Ba2AlGa3O8 (P3)

Ba2AlGa3O8 was modelled from BaAl2O4 (P6322) by replacing 75% of the Al by Ga in an ordered pattern.

How was it computed?
Structure relaxed by HSE06 in our DFT code. Relaxed separately: r2SCAN (our DFT code).

Computing times, on virtual CPUs of a shared AMD EPYC server
Method | k-points | One run
HSE06 (our DFT code) | 5×5×3 | 2.2 min on 2 CPUs
HSE06 (VASP) | 3×3×2 | not given
r2SCAN (our DFT code) | 5×5×3 | 66 s on 1 CPU
LAK (VASP) | 5×5×3 | not given
M08-SO (VASP) | 3×3×2 | not given
One run is the wall time to compute the 14-atom cell from scratch, at fixed geometry with those k-points, plus any analysis of its bands, orbitals and charges, which differs between methods. Semilocal runs correct the energies, forces and stresses of HSE06 (VASP) for a coarse k-mesh, and a single run's time leaves them out.

A machine-learned potential finds that this structure, once disturbed, distorts and gains at least 18 meV per atom. A review of the runs doubts the band gap, volume per atom and formation energy from SOGGA11 (VASP), as this method may have relaxed the cell to another structure than the given one.

What does the calculation predict?
Band gap (eV): HSE06 gives 5.01, r2SCAN gives 3.93
Formation energy (eV/atom): HSE06 gives −2.510, r2SCAN gives −2.649
Volume per atom (Å³): HSE06 gives 15.73, r2SCAN gives 15.66
Harmonic-mean electron mass (m_e): r2SCAN gives 0.409

In HSE06 the gap is indirect; the conduction edge is mainly O s and Ga s. M08-SO typically makes a semiconductor's gap 1.7 eV too wide. The hybrid M08-SO in the program VASP disagrees on the band gap, giving 7.13 eV. SOGGA11 in the program VASP disagrees on the volume per atom, giving 17.48 Å³.

What is known of its stability?
At 0 K, PBEsol in our DFT code finds it unstable, with imaginary vibration at the zone centre (down to 80i cm⁻¹).

Where are the atoms?
data_Ba2AlGa3O8
_symmetry_space_group_name_H-M 'P3'
_symmetry_Int_Tables_number 143
_cell_length_a 5.297
_cell_length_b 5.297
_cell_length_c 9.062
_cell_angle_alpha 90
_cell_angle_beta 90
_cell_angle_gamma 120
loop_
_atom_site_label
_atom_site_fract_x
_atom_site_fract_y
_atom_site_fract_z
O1 0.3333 0.6667 0.2492
O2 0.6667 0.3333 0.754
O3 0.6596 0.011 0.9986
O4 0.0001 0.3316 0.5018
Ga1 0.3333 0.6667 0.048
Ga2 0.6667 0.3333 0.553
Ga3 0.3333 0.6667 0.45
Al1 0.6667 0.3333 0.9456
Ba1 0 0 0.2481
Ba2 0 0 0.7511